Relaxed structures: Au3CdSn

Shear strain was applied to Au3CdSn between [11-20] and [0001]. The strain is the decrease of the right angle between them, in hundredths of a radian. Only the atoms relaxed in the strained cells.

Au3CdSn (P3m1), unstable to distortion according to a learned potential, relaxed in LDA (SIESTA):
{"group": "P3m1", "cell": {"a": 4.53, "c": 5.595}, "sites": [["Au", "1a", 0, 0, 0.1736], ["Au", "1b", "1/3", "2/3", 0.9818], ["Au", "1c", "2/3", "1/3", 0.8324], ["Cd", "1a", 0, 0, 0.6695], ["Sn", "1c", "2/3", "1/3", 0.3427]]}

Au3CdSn (P3m1), +1.2% shear strain between [11-20] and [0001], relaxed in PBEsol (GPAW) (doubtful):
5
Lattice="2.2906 0.0138 3.9675 2.2906 0.0138 -3.9675 0.0341 5.7009 0" pbc="T T T"
Au 2.323 5.628 -1.323
Au 4.581 1.096 0
Cd 0.034 3.861 0
Sn 2.294 1.913 1.323
Au 2.324 4.674 1.322

Au3CdSn (P3m1), +1.2% shear strain between [11-20] and [0001], relaxed in LDA (SIESTA):
5
Lattice="2.2649 0.0135 3.9229 2.2649 0.0135 -3.9229 0.0337 5.5953 0" pbc="T T T"
Au 2.297 5.507 -1.308
Au 4.529 0.999 0
Cd 0.033 3.747 0
Sn 2.268 1.93 1.308
Au 2.299 4.67 1.308

Au3CdSn (P3m1), +2.4% shear strain between [11-20] and [0001], relaxed in PBEsol (GPAW) (doubtful):
5
Lattice="2.2906 0.0276 3.9675 2.2906 0.0276 -3.9675 0.0682 5.7009 0" pbc="T T T"
Au 2.356 5.641 -1.323
Au 4.581 1.124 0.001
Cd 0.068 3.862 -0.002
Sn 2.296 1.926 1.325
Au 2.357 4.687 1.321

Au3CdSn (P3m1), +2.4% shear strain between [11-20] and [0001], relaxed in LDA (SIESTA):
5
Lattice="2.2649 0.027 3.9229 2.2649 0.027 -3.9229 0.0675 5.5953 0" pbc="T T T"
Au 2.33 5.52 -1.308
Au 4.529 1.026 0
Cd 0.065 3.747 -0.001
Sn 2.271 1.944 1.308
Au 2.332 4.684 1.308

Au3CdSn (P3m1), +3.6% shear strain between [11-20] and [0001], relaxed in PBEsol (GPAW) (doubtful):
5
Lattice="2.2906 0.0413 3.9675 2.2906 0.0413 -3.9675 0.1024 5.7009 0" pbc="T T T"
Au 2.388 5.655 -1.323
Au 4.581 1.152 0.002
Cd 0.101 3.863 -0.004
Sn 2.299 1.939 1.327
Au 2.391 4.7 1.32

Au3CdSn (P3m1), +3.6% shear strain between [11-20] and [0001], relaxed in LDA (SIESTA):
5
Lattice="2.2649 0.0406 3.9229 2.2649 0.0406 -3.9229 0.1012 5.5953 0" pbc="T T T"
Au 2.363 5.534 -1.308
Au 4.528 1.054 0.001
Cd 0.098 3.748 -0.003
Sn 2.272 1.956 1.311
Au 2.367 4.697 1.307
